Relaxed structures: Ti2Pt3Se10

Biaxial strain was applied to Ti2Pt3Se10 in the (0001) plane. Positive strain is tensile. The atoms and the rest of the lattice relaxed, so that the only stress is the imposed one.

Ti2Pt3Se10 (P-3m1), -2.4% biaxial strain in the (0001) plane, relaxed in PBE+D3(BJ) (VASP):
{"group": "P-3m1", "cell": {"a": 3.588, "c": 27.218}, "sites": [["Pt", "1b", 0, 0, 0.5], ["Pt", "2c", 0, 0, 0.3071], ["Se", "2d", "1/3", "2/3", 0.0502], ["Se", "2d", "1/3", "2/3", 0.2561], ["Se", "2d", "1/3", "2/3", 0.4491], ["Se", "2d", "1/3", "2/3", 0.6422], ["Se", "2d", "1/3", "2/3", 0.8387], ["Ti", "2c", 0, 0, 0.1055]]}

Ti2Pt3Se10 (P-3m1), -1.2% biaxial strain in the (0001) plane, relaxed in PBE+D3(BJ) (VASP):
{"group": "P-3m1", "cell": {"a": 3.632, "c": 26.746}, "sites": [["Pt", "1b", 0, 0, 0.5], ["Pt", "2c", 0, 0, 0.3089], ["Se", "2d", "1/3", "2/3", 0.0511], ["Se", "2d", "1/3", "2/3", 0.258], ["Se", "2d", "1/3", "2/3", 0.4492], ["Se", "2d", "1/3", "2/3", 0.6405], ["Se", "2d", "1/3", "2/3", 0.8373], ["Ti", "2c", 0, 0, 0.1065]]}

Ti2Pt3Se10 (P-3m1), +1.2% biaxial strain in the (0001) plane, relaxed in PBE+D3(BJ) (VASP):
{"group": "P-3m1", "cell": {"a": 3.72, "c": 26.016}, "sites": [["Pt", "1b", 0, 0, 0.5], ["Pt", "2c", 0, 0, 0.3112], ["Se", "2d", "1/3", "2/3", 0.0527], ["Se", "2d", "1/3", "2/3", 0.2607], ["Se", "2d", "1/3", "2/3", 0.4498], ["Se", "2d", "1/3", "2/3", 0.6389], ["Se", "2d", "1/3", "2/3", 0.8354], ["Ti", "2c", 0, 0, 0.108]]}

Ti2Pt3Se10 (P-3m1), +2.4% biaxial strain in the (0001) plane, relaxed in PBE+D3(BJ) (VASP):
{"group": "P-3m1", "cell": {"a": 3.764, "c": 25.698}, "sites": [["Pt", "1b", 0, 0, 0.5], ["Pt", "2c", 0, 0, 0.312], ["Se", "2d", "1/3", "2/3", 0.0535], ["Se", "2d", "1/3", "2/3", 0.2619], ["Se", "2d", "1/3", "2/3", 0.4501], ["Se", "2d", "1/3", "2/3", 0.6384], ["Se", "2d", "1/3", "2/3", 0.8347], ["Ti", "2c", 0, 0, 0.1086]]}

Ti2Pt3Se10 (P-3m1), +2.4% biaxial strain in the (0001) plane, other dimensions held, relaxed in PBE+D3(BJ) (VASP):
{"group": "P-3m1", "cell": {"a": 3.764, "c": 26.356}, "sites": [["Pt", "1b", 0, 0, 0.5], ["Pt", "2c", 0, 0, 0.3123], ["Se", "2d", "1/3", "2/3", 0.0547], ["Se", "2d", "1/3", "2/3", 0.2632], ["Se", "2d", "1/3", "2/3", 0.4511], ["Se", "2d", "1/3", "2/3", 0.6391], ["Se", "2d", "1/3", "2/3", 0.8356], ["Ti", "2c", 0, 0, 0.1089]]}
